Relaxed structures: LaPt2Ge

Films of LaPt2Ge with (100) faces were cut to different thicknesses. Each has the bulk's composition, and bare surfaces. Indices refer to the conventional cell of the ordered crystal (Pnma). The in-plane lattice was held at the bulk's, and all atoms relaxed.

The (100) surface of LaPt2Ge (Pnma), 3.8 Å film, relaxed in r2SCAN:
8
Lattice="6.9481 0 0 0 5.9878 0 0 0 15.7317" pbc="T T F"
Ge 5.211 2.865 6.594
La 1.737 0.732 6.916
Pt 0.371 4.146 7.177
Pt 3.103 4.146 7.177
Pt 3.845 1.841 8.555
Pt 6.577 1.841 8.555
La 5.211 5.256 8.816
Ge 1.737 3.123 9.138

The (100) surface of LaPt2Ge (Pnma), 3.8 Å film, relaxed in PBEsol:
8
Lattice="6.9475 0 0 0 5.8536 0 0 0 15.7317" pbc="T T F"
Ge 5.211 2.806 6.593
La 1.737 0.765 6.911
Pt 0.38 4.068 7.173
Pt 3.093 4.068 7.173
Pt 3.854 1.786 8.559
Pt 6.567 1.786 8.559
La 5.211 5.088 8.82
Ge 1.737 3.048 9.138

The (100) surface of LaPt2Ge (Pnma), 7.6 Å film, relaxed in r2SCAN:
16
Lattice="6.9481 0 0 0 5.9878 0 0 0 19.5423" pbc="T T F"
Ge 5.211 2.094 6.633
Pt 0.36 3.374 6.753
Pt 3.114 3.374 6.753
La 1.737 0.932 7.549
La 5.211 5.045 7.933
Ge 1.737 3.894 8.83
Pt 3.815 2.619 9.538
Pt 6.607 2.619 9.538
Pt 0.341 5.613 10.004
Pt 3.133 5.613 10.004
Ge 5.211 0.9 10.712
La 1.737 2.051 11.61
La 5.211 3.926 11.993
Pt 3.834 0.38 12.789
Pt 6.588 0.38 12.789
Ge 1.737 5.088 12.909

The (100) surface of LaPt2Ge (Pnma), 7.6 Å film, relaxed in PBEsol:
16
Lattice="6.9475 0 0 0 5.8536 0 0 0 19.5423" pbc="T T F"
Ge 5.211 2.068 6.836
Pt 0.382 3.38 6.769
Pt 3.092 3.38 6.769
La 1.737 0.88 7.561
La 5.211 4.979 7.986
Ge 1.737 3.773 8.847
Pt 3.834 2.477 9.42
Pt 6.587 2.477 9.42
Pt 0.361 5.404 10.122
Pt 3.113 5.404 10.122
Ge 5.211 0.847 10.695
La 1.737 2.052 11.556
La 5.211 3.807 11.981
Ge 1.737 4.995 12.707
Pt 3.856 0.453 12.773
Pt 6.566 0.453 12.773
